Relaxed structures: Y2SiO5

Biaxial strain was applied to Y2SiO5 in the (001) plane. Positive strain is tensile. The atoms and the rest of the lattice relaxed, so that the only stress is the imposed one.

Y2SiO5 (C2/c), relaxed in r2SCAN (VASP):
{"group": "C2/c", "cell": {"a": 14.44, "b": 6.74, "c": 10.426, "beta": 122.2}, "sites": [["O", "8f", 0.0179, 0.0955, 0.8975], ["O", "8f", 0.0897, 0.4978, 0.1413], ["O", "8f", 0.1192, 0.2132, 0.3208], ["O", "8f", 0.2007, 0.4317, 0.9372], ["O", "8f", 0.2036, 0.1467, 0.6753], ["Si", "8f", 0.1815, 0.4094, 0.3075], ["Y", "8f", 0.0367, 0.2447, 0.4655], ["Y", "8f", 0.1415, 0.1233, 0.8353]]}

Y2SiO5 (C2/c), relaxed in PBEsol (VASP):
{"group": "C2/c", "cell": {"a": 14.414, "b": 6.708, "c": 10.361, "beta": 122.21}, "sites": [["O", "8f", 0.0178, 0.0957, 0.3977], ["O", "8f", 0.089, 0.4992, 0.6405], ["O", "8f", 0.1184, 0.2112, 0.8199], ["O", "8f", 0.201, 0.4313, 0.4395], ["O", "8f", 0.2023, 0.1475, 0.1745], ["Si", "8f", 0.1819, 0.4092, 0.8079], ["Y", "8f", 0.036, 0.2441, 0.9642], ["Y", "8f", 0.1407, 0.1249, 0.3348]]}

Y2SiO5 (C2/c), -2% biaxial strain in the (001) plane, relaxed in r2SCAN (VASP):
{"group": "C2/c", "cell": {"a": 14.153, "b": 6.606, "c": 10.474, "beta": 121.71}, "sites": [["O", "8f", 0.0191, 0.0961, 0.3988], ["O", "8f", 0.0877, 0.4917, 0.1496], ["O", "8f", 0.1174, 0.2077, 0.8186], ["O", "8f", 0.1977, 0.4377, 0.4446], ["O", "8f", 0.2033, 0.1414, 0.1726], ["Si", "8f", 0.18, 0.4103, 0.8113], ["Y", "8f", 0.0374, 0.2446, 0.9648], ["Y", "8f", 0.1411, 0.1297, 0.3316]]}

Y2SiO5 (C2/c), -2% biaxial strain in the (001) plane, relaxed in PBEsol (VASP):
{"group": "C2/c", "cell": {"a": 14.126, "b": 6.574, "c": 10.401, "beta": 121.74}, "sites": [["O", "8f", 0.0192, 0.0963, 0.8991], ["O", "8f", 0.0869, 0.4888, 0.6496], ["O", "8f", 0.1165, 0.2054, 0.3173], ["O", "8f", 0.1979, 0.4378, 0.9479], ["O", "8f", 0.202, 0.1414, 0.6713], ["Si", "8f", 0.1804, 0.4104, 0.3124], ["Y", "8f", 0.0365, 0.2441, 0.4632], ["Y", "8f", 0.1402, 0.1321, 0.8308]]}

Y2SiO5 (C2/c), -1% biaxial strain in the (001) plane, relaxed in r2SCAN (VASP):
{"group": "C2/c", "cell": {"a": 14.297, "b": 6.674, "c": 10.453, "beta": 121.95}, "sites": [["O", "8f", 0.0184, 0.0957, 0.3981], ["O", "8f", 0.0886, 0.4973, 0.1454], ["O", "8f", 0.1184, 0.2105, 0.82], ["O", "8f", 0.1993, 0.4345, 0.4408], ["O", "8f", 0.2036, 0.1445, 0.1743], ["Si", "8f", 0.1807, 0.4098, 0.8093], ["Y", "8f", 0.0371, 0.2446, 0.9653], ["Y", "8f", 0.1414, 0.1263, 0.3336]]}

Y2SiO5 (C2/c), -1% biaxial strain in the (001) plane, relaxed in PBEsol (VASP):
{"group": "C2/c", "cell": {"a": 14.27, "b": 6.641, "c": 10.383, "beta": 121.97}, "sites": [["O", "8f", 0.0185, 0.0959, 0.8984], ["O", "8f", 0.0877, 0.4948, 0.6451], ["O", "8f", 0.1174, 0.2083, 0.3188], ["O", "8f", 0.1996, 0.4345, 0.9438], ["O", "8f", 0.2023, 0.1449, 0.6732], ["Si", "8f", 0.1811, 0.4098, 0.3101], ["Y", "8f", 0.0363, 0.244, 0.4638], ["Y", "8f", 0.1405, 0.1285, 0.8328]]}

Y2SiO5 (C2/c), +1% biaxial strain in the (001) plane, relaxed in r2SCAN (VASP):
{"group": "C2/c", "cell": {"a": 14.586, "b": 6.808, "c": 10.394, "beta": 122.47}, "sites": [["O", "8f", 0.0174, 0.0954, 0.397], ["O", "8f", 0.0911, 0.493, 0.6372], ["O", "8f", 0.12, 0.2159, 0.8211], ["O", "8f", 0.2017, 0.4291, 0.4335], ["O", "8f", 0.2033, 0.1481, 0.176], ["Si", "8f", 0.1823, 0.409, 0.8056], ["Y", "8f", 0.0362, 0.245, 0.9656], ["Y", "8f", 0.1417, 0.1205, 0.3371]]}

Y2SiO5 (C2/c), +1% biaxial strain in the (001) plane, relaxed in PBEsol (VASP):
{"group": "C2/c", "cell": {"a": 14.558, "b": 6.775, "c": 10.332, "beta": 122.47}, "sites": [["O", "8f", 0.0173, 0.0955, 0.3971], ["O", "8f", 0.0904, 0.4939, 0.6361], ["O", "8f", 0.1192, 0.2139, 0.8204], ["O", "8f", 0.202, 0.149, 0.1753], ["O", "8f", 0.2021, 0.4286, 0.4356], ["Si", "8f", 0.1828, 0.4087, 0.806], ["Y", "8f", 0.0356, 0.2443, 0.9645], ["Y", "8f", 0.1409, 0.1219, 0.3367]]}

Y2SiO5 (C2/c), +2% biaxial strain in the (001) plane, relaxed in r2SCAN (VASP):
{"group": "C2/c", "cell": {"a": 14.73, "b": 6.876, "c": 10.359, "beta": 122.77}, "sites": [["O", "8f", 0.0171, 0.0955, 0.3968], ["O", "8f", 0.0923, 0.4893, 0.6334], ["O", "8f", 0.1205, 0.2183, 0.8207], ["O", "8f", 0.2025, 0.4272, 0.4304], ["O", "8f", 0.203, 0.1488, 0.1762], ["Si", "8f", 0.1831, 0.4087, 0.8041], ["Y", "8f", 0.0356, 0.2453, 0.9654], ["Y", "8f", 0.1417, 0.1184, 0.3387]]}

Y2SiO5 (C2/c), +2% biaxial strain in the (001) plane, relaxed in PBEsol (VASP):
{"group": "C2/c", "cell": {"a": 14.703, "b": 6.842, "c": 10.299, "beta": 122.76}, "sites": [["O", "8f", 0.0169, 0.0954, 0.8967], ["O", "8f", 0.0917, 0.4894, 0.1319], ["O", "8f", 0.1199, 0.2164, 0.3205], ["O", "8f", 0.2017, 0.1498, 0.6757], ["O", "8f", 0.2028, 0.4263, 0.932], ["Si", "8f", 0.1835, 0.4083, 0.3043], ["Y", "8f", 0.0351, 0.2447, 0.4646], ["Y", "8f", 0.141, 0.1193, 0.8385]]}

Y2SiO5 (C2/c), +2% biaxial strain in the (001) plane, other dimensions held, relaxed in r2SCAN (VASP):
{"group": "C2/c", "cell": {"a": 14.73, "b": 6.876, "c": 10.485, "beta": 122.71}, "sites": [["O", "8f", 0.0164, 0.0939, 0.3956], ["O", "8f", 0.0919, 0.4873, 0.6342], ["O", "8f", 0.1214, 0.2192, 0.8234], ["O", "8f", 0.2032, 0.4255, 0.4285], ["O", "8f", 0.2032, 0.1488, 0.1773], ["Si", "8f", 0.1829, 0.4089, 0.8039], ["Y", "8f", 0.0364, 0.2445, 0.9676], ["Y", "8f", 0.1423, 0.1164, 0.339]]}

Y2SiO5 (C2/c), +2% biaxial strain in the (001) plane, other dimensions held, relaxed in PBEsol (VASP):
{"group": "C2/c", "cell": {"a": 14.702, "b": 6.842, "c": 10.42, "beta": 122.72}, "sites": [["O", "8f", 0.0164, 0.0941, 0.3957], ["O", "8f", 0.0915, 0.4876, 0.6324], ["O", "8f", 0.1206, 0.2173, 0.8225], ["O", "8f", 0.2018, 0.1499, 0.1767], ["O", "8f", 0.2036, 0.4247, 0.43], ["Si", "8f", 0.1834, 0.4086, 0.8039], ["Y", "8f", 0.0357, 0.2438, 0.9664], ["Y", "8f", 0.1416, 0.1174, 0.3387]]}
